Relaxed structures: Ag4In5

In Ag4In5, one In atom in 15 (10-fold site) was replaced by Zn, Ga or Pb. All runs used one cell of 27 atoms, in which the atoms and the lattice relaxed.

Ag4In5 (C2/m), relaxed in r2SCAN:
{"group": "C2/m", "cell": {"a": 10.717, "b": 3.311, "c": 11.854, "beta": 109.13}, "sites": [["Ag", "4i", 0.0389, 0.5, 0.815], ["Ag", "4i", 0.1148, 0.5, 0.6044], ["In", "2a", 0, 0, 0], ["In", "4i", 0.1206, 0, 0.395], ["In", "4i", 0.2378, 0.5, 0.1818]]}

Zn substituting for In (10-fold site) in Ag4In5 (C2/m), 1 in 15, relaxed in PBEsol:
{"group": "C2/m", "cell": {"a": 10.603, "b": 9.938, "c": 11.429, "beta": 110.06}, "sites": [["Ag", "4i", 0.0331, 0.5, 0.8144], ["Ag", "4i", 0.1242, 0.5, 0.6081], ["Ag", "8j", 0.032, 0.1482, 0.8199], ["Ag", "8j", 0.1137, 0.2006, 0.6128], ["In", "4g", 0, 0.3312, 0], ["In", "4i", 0.1122, 0, 0.4135], ["In", "4i", 0.2444, 0.5, 0.1967], ["In", "8j", 0.1256, 0.3344, 0.3906], ["In", "8j", 0.2392, 0.1628, 0.1511], ["Zn", "2a", 0, 0, 0]]}

Zn substituting for In (10-fold site) in Ag4In5 (C2/m), 1 in 15, relaxed in r2SCAN:
{"group": "C2/m", "cell": {"a": 10.707, "b": 10.021, "c": 11.595, "beta": 110.2}, "sites": [["Ag", "4i", 0.034, 0.5, 0.814], ["Ag", "4i", 0.1259, 0.5, 0.6084], ["Ag", "8j", 0.0329, 0.1471, 0.8197], ["Ag", "8j", 0.1138, 0.2027, 0.6135], ["In", "4g", 0, 0.331, 0], ["In", "4i", 0.1111, 0, 0.4146], ["In", "4i", 0.243, 0.5, 0.1993], ["In", "8j", 0.1266, 0.3352, 0.3916], ["In", "8j", 0.2381, 0.1626, 0.1495], ["Zn", "2a", 0, 0, 0]]}

Ga substituting for In (10-fold site) in Ag4In5 (C2/m), 1 in 15, relaxed in PBEsol:
{"group": "C2/m", "cell": {"a": 10.619, "b": 9.981, "c": 11.437, "beta": 110.25}, "sites": [["Ag", "4i", 0.0356, 0.5, 0.8148], ["Ag", "4i", 0.1244, 0.5, 0.6082], ["Ag", "8j", 0.0353, 0.1493, 0.8202], ["Ag", "8j", 0.1143, 0.1979, 0.6117], ["Ga", "2a", 0, 0, 0], ["In", "4g", 0, 0.3326, 0], ["In", "4i", 0.1124, 0, 0.4118], ["In", "4i", 0.242, 0.5, 0.1984], ["In", "8j", 0.1241, 0.3349, 0.3911], ["In", "8j", 0.2397, 0.1645, 0.1543]]}

Ga substituting for In (10-fold site) in Ag4In5 (C2/m), 1 in 15, relaxed in r2SCAN:
{"group": "C2/m", "cell": {"a": 10.725, "b": 10.075, "c": 11.596, "beta": 110.55}, "sites": [["Ag", "4i", 0.0363, 0.5, 0.8139], ["Ag", "4i", 0.127, 0.5, 0.6089], ["Ag", "8j", 0.0359, 0.1479, 0.8198], ["Ag", "8j", 0.1144, 0.2016, 0.613], ["Ga", "2a", 0, 0, 0], ["In", "4g", 0, 0.3333, 0], ["In", "4i", 0.1104, 0, 0.4139], ["In", "4i", 0.2407, 0.5, 0.2019], ["In", "8j", 0.1257, 0.3359, 0.3925], ["In", "8j", 0.2384, 0.1642, 0.1506]]}

Pb substituting for In (10-fold site) in Ag4In5 (C2/m), 1 in 15, relaxed in PBEsol:
{"group": "C2/m", "cell": {"a": 10.586, "b": 9.948, "c": 11.788, "beta": 108.86}, "sites": [["Ag", "4i", 0.0394, 0.5, 0.8117], ["Ag", "4i", 0.1134, 0.5, 0.6043], ["Ag", "8j", 0.0358, 0.2024, 0.8097], ["Ag", "8j", 0.1159, 0.1525, 0.6044], ["In", "4g", 0, 0.3449, 0], ["In", "4i", 0.1126, 0, 0.381], ["In", "4i", 0.2387, 0, 0.8392], ["In", "8j", 0.1235, 0.3341, 0.4056], ["In", "8j", 0.2331, 0.1689, 0.1949], ["Pb", "2a", 0, 0, 0]]}
